Relaxed structures: MgSiO3

Hydrostatic pressure was applied to MgSiO3. The atoms and the lattice relaxed at each pressure.

MgSiO3 (R3c), relaxed in r2SCAN (VASP):
{"group": "R3c", "cell": {"a": 4.825, "c": 12.431}, "sites": [["Mg", "6a", 0, 0, 0.132], ["O", "18b", 0.0689, 0.3407, 0.9227], ["Si", "6a", 0, 0, 0.35]]}

MgSiO3 (R3c), relaxed in rMS-RPBEl (VASP):
{"group": "R3c", "cell": {"a": 4.879, "c": 12.529}, "sites": [["Mg", "6a", 0, 0, 0.3692], ["O", "18b", 0.007, 0.4039, 0.4103], ["Si", "6a", 0, 0, 0.1499]]}

MgSiO3 (R3c), relaxed in revTPSS (VASP):
{"group": "R3c", "cell": {"a": 4.861, "c": 12.447}, "sites": [["Mg", "6a", 0, 0, 0.37], ["O", "18b", 0.0075, 0.4038, 0.41], ["Si", "6a", 0, 0, 0.15]]}

MgSiO3 (R3c), at 1.5 GPa, relaxed in r2SCAN (VASP):
{"group": "R3c", "cell": {"a": 4.816, "c": 12.399}, "sites": [["Mg", "6a", 0, 0, 0.3683], ["O", "18b", 0.0074, 0.4022, 0.4105], ["Si", "6a", 0, 0, 0.1501]]}

MgSiO3 (R3c), at 1.5 GPa, relaxed in PBEsol (VASP):
{"group": "R3c", "cell": {"a": 4.837, "c": 12.394}, "sites": [["Mg", "6a", 0, 0, 0.3698], ["O", "18b", 0.0076, 0.4033, 0.41], ["Si", "6a", 0, 0, 0.1502]]}

MgSiO3 (R3c), at 1.5 GPa, relaxed in rMS-RPBEl (VASP):
{"group": "R3c", "cell": {"a": 4.87, "c": 12.493}, "sites": [["Mg", "6a", 0, 0, 0.3695], ["O", "18b", 0.007, 0.4039, 0.4102], ["Si", "6a", 0, 0, 0.15]]}

MgSiO3 (R3c), at 1.5 GPa, relaxed in revTPSS (VASP):
{"group": "R3c", "cell": {"a": 4.852, "c": 12.412}, "sites": [["Mg", "6a", 0, 0, 0.1297], ["O", "18b", 0.0704, 0.3408, 0.9234], ["Si", "6a", 0, 0, 0.35]]}

MgSiO3 (R3c), at 3 GPa, relaxed in r2SCAN (VASP):
{"group": "R3c", "cell": {"a": 4.808, "c": 12.368}, "sites": [["Mg", "6a", 0, 0, 0.3685], ["O", "18b", 0.0074, 0.4022, 0.4104], ["Si", "6a", 0, 0, 0.1502]]}

MgSiO3 (R3c), at 3 GPa, relaxed in PBEsol (VASP):
{"group": "R3c", "cell": {"a": 4.828, "c": 12.361}, "sites": [["Mg", "6a", 0, 0, 0.13], ["O", "18b", 0.0699, 0.3409, 0.9234], ["Si", "6a", 0, 0, 0.3497]]}

MgSiO3 (R3c), at 3 GPa, relaxed in rMS-RPBEl (VASP):
{"group": "R3c", "cell": {"a": 4.86, "c": 12.457}, "sites": [["Mg", "6a", 0, 0, 0.3698], ["O", "18b", 0.007, 0.4039, 0.41], ["Si", "6a", 0, 0, 0.1501]]}

MgSiO3 (R3c), at 3 GPa, relaxed in revTPSS (VASP):
{"group": "R3c", "cell": {"a": 4.844, "c": 12.379}, "sites": [["Mg", "6a", 0, 0, 0.3706], ["O", "18b", 0.0074, 0.4038, 0.4098], ["Si", "6a", 0, 0, 0.1501]]}

MgSiO3 (R3c), at 4.5 GPa, relaxed in r2SCAN (VASP):
{"group": "R3c", "cell": {"a": 4.8, "c": 12.338}, "sites": [["Mg", "6a", 0, 0, 0.3687], ["O", "18b", 0.0074, 0.4022, 0.4103], ["Si", "6a", 0, 0, 0.1503]]}

MgSiO3 (R3c), at 4.5 GPa, relaxed in PBEsol (VASP):
{"group": "R3c", "cell": {"a": 4.82, "c": 12.328}, "sites": [["Mg", "6a", 0, 0, 0.1297], ["O", "18b", 0.0699, 0.3409, 0.9235], ["Si", "6a", 0, 0, 0.3497]]}

MgSiO3 (R3c), at 4.5 GPa, relaxed in rMS-RPBEl (VASP):
{"group": "R3c", "cell": {"a": 4.852, "c": 12.423}, "sites": [["Mg", "6a", 0, 0, 0.3701], ["O", "18b", 0.007, 0.4039, 0.4099], ["Si", "6a", 0, 0, 0.1502]]}

MgSiO3 (R3c), at 4.5 GPa, relaxed in revTPSS (VASP):
{"group": "R3c", "cell": {"a": 4.835, "c": 12.346}, "sites": [["Mg", "6a", 0, 0, 0.1292], ["O", "18b", 0.0704, 0.3407, 0.9237], ["Si", "6a", 0, 0, 0.3498]]}

MgSiO3 (R3c), at 6 GPa, relaxed in r2SCAN (VASP):
{"group": "R3c", "cell": {"a": 4.793, "c": 12.309}, "sites": [["Mg", "6a", 0, 0, 0.3689], ["O", "18b", 0.0074, 0.4022, 0.4103], ["Si", "6a", 0, 0, 0.1503]]}

MgSiO3 (R3c), at 6 GPa, relaxed in PBEsol (VASP):
{"group": "R3c", "cell": {"a": 4.812, "c": 12.297}, "sites": [["Mg", "6a", 0, 0, 0.3706], ["O", "18b", 0.0075, 0.4033, 0.4097], ["Si", "6a", 0, 0, 0.1504]]}

MgSiO3 (R3c), at 6 GPa, relaxed in rMS-RPBEl (VASP):
{"group": "R3c", "cell": {"a": 4.843, "c": 12.389}, "sites": [["Mg", "6a", 0, 0, 0.3704], ["O", "18b", 0.007, 0.404, 0.4098], ["Si", "6a", 0, 0, 0.1503]]}

MgSiO3 (R3c), at 6 GPa, relaxed in revTPSS (VASP):
{"group": "R3c", "cell": {"a": 4.827, "c": 12.314}, "sites": [["Mg", "6a", 0, 0, 0.1289], ["O", "18b", 0.0704, 0.3407, 0.9238], ["Si", "6a", 0, 0, 0.3498]]}
